Relaxed structures: Cu2Al2STe3

In Cu2Al2STe3, one S atom in 4 was replaced by P, Cl or Sb. All runs used one cell of 32 atoms, in which the atoms and the lattice relaxed.

P substituting for S in Cu2Al2STe3 (C2), 1 in 4, relaxed in r2SCAN:
32
Lattice="2.6028 5.8363 -5.2322 -2.6028 5.8363 5.2322 13.0204 0 0.0487" pbc="T T T"
Cu 13.748 5.83 -4.329
Te 5.229 7.153 -3.951
Al 9.601 5.509 -3.153
P 7.812 4.143 -2.592
S 1.301 7.2 -2.616
Al 12.496 2.652 -2.001
Al 6.022 5.509 -2.03
Al 12.499 8.499 -1.97
Te 3.852 4.237 -1.231
Te 10.394 7.153 -1.233
Te 3.88 10.06 -1.239
Cu 1.876 5.83 -0.854
Cu 8.443 2.908 -0.832
Cu 8.417 8.753 -0.809
Te 6.527 1.347 0.043
Te 12.985 4.259 0.039
Te 6.494 7.183 0.006
Te 0.036 10.095 0.01
Cu 4.603 2.917 0.858
Cu 11.089 5.859 0.884
Cu 4.577 8.744 0.881
Te 9.14 4.224 1.288
Te 2.609 7.115 1.263
Te 9.168 10.074 1.279
Al 0.521 2.663 2.019
Al 7.019 5.578 2.033
Al 0.524 8.488 2.05
S 5.209 4.271 2.64
S -1.301 7.182 2.616
Al 3.399 5.578 3.248
Te 7.809 7.115 4.018
Cu -0.671 5.859 4.397

P substituting for S in Cu2Al2STe3 (C2), 1 in 4, relaxed in PBEsol:
32
Lattice="2.58 5.7822 -5.1975 -2.58 5.7822 5.1975 12.9454 0 0.0678" pbc="T T T"
Cu 13.669 5.78 -4.277
Te 5.21 7.088 -3.94
Al 9.534 5.452 -3.116
P 7.763 4.059 -2.565
S 1.29 7.104 -2.599
Al 12.416 2.624 -1.976
Al 5.991 5.452 -2.014
Al 12.424 8.422 -1.933
Te 3.82 4.203 -1.195
Te 10.315 7.088 -1.19
Te 3.839 9.969 -1.21
Cu 1.857 5.78 -0.853
Cu 8.395 2.873 -0.795
Cu 8.364 8.684 -0.799
Te 6.457 7.141 0.008
Te 0.041 10.028 0.017
Te 6.489 1.359 0.06
Te 12.904 4.246 0.051
Cu 4.582 2.901 0.866
Cu 11.03 5.814 0.898
Cu 4.55 8.655 0.863
Te 2.609 7.044 1.236
Te 9.106 4.186 1.278
Te 9.126 9.985 1.263
Al 0.522 2.64 2.001
Al 6.982 5.527 2.028
Al 0.53 8.406 2.044
S 5.183 4.202 2.633
S -1.29 7.085 2.599
Al 3.383 5.527 3.237
Te 7.756 7.044 4.029
Cu -0.665 5.814 4.367

Cl substituting for S in Cu2Al2STe3 (C2), 1 in 4, spin-polarized, relaxed in r2SCAN:
32
Lattice="2.6871 5.8512 -5.2998 -2.6871 5.8512 5.2998 13.187 0 -0.0749" pbc="T T T"
Cu 14.075 5.885 -4.54
Te 5.282 7.179 -3.986
Al 9.989 5.536 -3.363
Cl 7.937 4.521 -2.687
S 1.344 7.242 -2.65
Al 12.711 2.694 -2.165
Al 12.711 8.544 -2.101
Al 5.885 5.536 -2.011
Te 10.592 7.179 -1.389
Te 3.919 10.148 -1.326
Te 3.748 4.239 -1.187
Cu 8.589 8.756 -0.948
Cu 1.799 5.885 -0.835
Cu 8.691 2.542 -0.435
Te 13.09 4.277 -0.082
Te 6.644 7.185 -0.062
Te 6.543 1.334 -0.013
Te 0.097 10.129 0.008
Cu 4.496 8.393 0.36
Cu 11.23 5.917 0.772
Cu 4.598 2.905 0.873
Te 9.439 10.09 1.112
Te 9.268 4.297 1.251
Te 2.564 7.138 1.313
Al 0.476 2.692 2.027
Al 7.08 5.565 1.991
Al 0.476 8.545 2.09
S 5.25 4.284 2.612
S -1.344 7.221 2.65
Al 3.42 5.565 3.234
Te 7.936 7.138 3.912
Cu -0.73 5.917 4.453

Cl substituting for S in Cu2Al2STe3 (C2), 1 in 4, spin-polarized, relaxed in PBEsol:
32
Lattice="2.6541 5.8209 -5.2635 -2.6541 5.8209 5.2635 13.0612 0 -0.0562" pbc="T T T"
Cu 13.903 5.837 -4.473
Te 5.251 7.159 -4.001
Al 9.861 5.562 -3.314
Cl 7.858 4.431 -2.66
S 1.327 7.15 -2.632
Al 12.573 2.669 -2.123
Al 12.596 8.489 -2.063
Al 5.854 5.562 -2.005
Te 10.464 7.159 -1.318
Te 3.853 10.092 -1.302
Te 3.761 4.22 -1.178
Cu 8.497 8.736 -0.93
Cu 1.812 5.837 -0.846
Cu 8.6 2.54 -0.421
Te 12.981 4.284 -0.074
Te 6.458 1.358 -0.008
Te 6.603 7.179 -0.048
Te 0.08 10.105 0.017
Cu 4.461 8.361 0.365
Cu 11.139 5.887 0.793
Cu 4.564 2.915 0.874
Te 9.3 10.041 1.121
Te 9.208 4.271 1.246
Te 2.557 7.077 1.276
Al 0.465 2.668 2.007
Al 7.022 5.522 1.989
Al 0.488 8.49 2.067
S 5.204 4.225 2.604
S -1.327 7.159 2.632
Al 3.385 5.522 3.218
Te 7.85 7.077 3.931
Cu -0.732 5.887 4.415

Sb substituting for S in Cu2Al2STe3 (C2), 1 in 4, relaxed in r2SCAN:
32
Lattice="2.6275 5.8834 -5.2606 -2.6275 5.8834 5.2606 13.1373 0 0.0464" pbc="T T T"
Cu 13.954 5.866 -4.335
Te 5.234 7.273 -3.98
Al 9.868 5.65 -3.194
Sb 7.882 4.079 -2.607
S 1.314 7.29 -2.63
Al 12.61 2.678 -2.026
Al 5.896 5.65 -2.02
Al 12.649 8.614 -1.955
Te 3.894 10.163 -1.276
Te 3.807 4.275 -1.211
Te 10.531 7.273 -1.234
Cu 1.811 5.866 -0.879
Cu 8.508 8.846 -0.827
Cu 8.611 2.732 -0.61
Te 6.553 1.357 0.042
Te 13.032 4.301 0.013
Te 6.585 7.24 0.004
Te 0.105 10.184 0.033
Cu 4.526 8.616 0.656
Cu 4.63 2.962 0.873
Cu 11.174 5.945 0.887
Te 9.243 4.279 1.323
Te 2.565 7.11 1.272
Te 9.331 10.158 1.257
Al 0.488 2.731 2.001
Al 7.085 5.609 2.044
Al 0.527 8.561 2.073
S -1.314 7.261 2.63
S 5.255 4.319 2.653
Al 3.425 5.609 3.263
Te 7.944 7.11 4.035
Cu -0.664 5.945 4.42

Sb substituting for S in Cu2Al2STe3 (C2), 1 in 4, relaxed in PBEsol:
32
Lattice="2.6078 5.8266 -5.2228 -2.6078 5.8266 5.2228 13.0695 0 0.0613" pbc="T T T"
Cu 13.889 5.809 -4.284
Al 9.807 5.589 -3.155
Sb 7.839 3.996 -2.581
S 1.304 7.19 -2.611
Al 12.535 2.648 -2.006
Al 5.871 5.589 -2.007
Al 12.583 8.533 -1.92
Te 3.776 4.241 -1.174
Te 10.457 7.211 -1.193
Te 3.856 10.069 -1.248
Cu 1.788 5.809 -0.877
Cu 8.459 8.774 -0.816
Cu 8.573 2.696 -0.578
Te 12.951 4.286 0.021
Te 6.557 7.196 0.003
Te 0.119 10.113 0.04
Te 6.513 1.37 0.058
Cu 4.496 8.522 0.639
Cu 4.61 2.947 0.877
Cu 11.116 5.901 0.899
Te 2.562 7.029 1.245
Te 9.294 10.068 1.236
Te 2.612 1.384 1.254
Te 9.213 4.242 1.309
Al 0.486 2.706 1.981
Al 7.05 5.551 2.032
Al 0.535 8.475 2.067
S 5.231 4.247 2.642
S -1.304 7.163 2.611
Al 3.412 5.551 3.252
Te 7.9 7.029 4.039
Cu -0.655 5.901 4.386
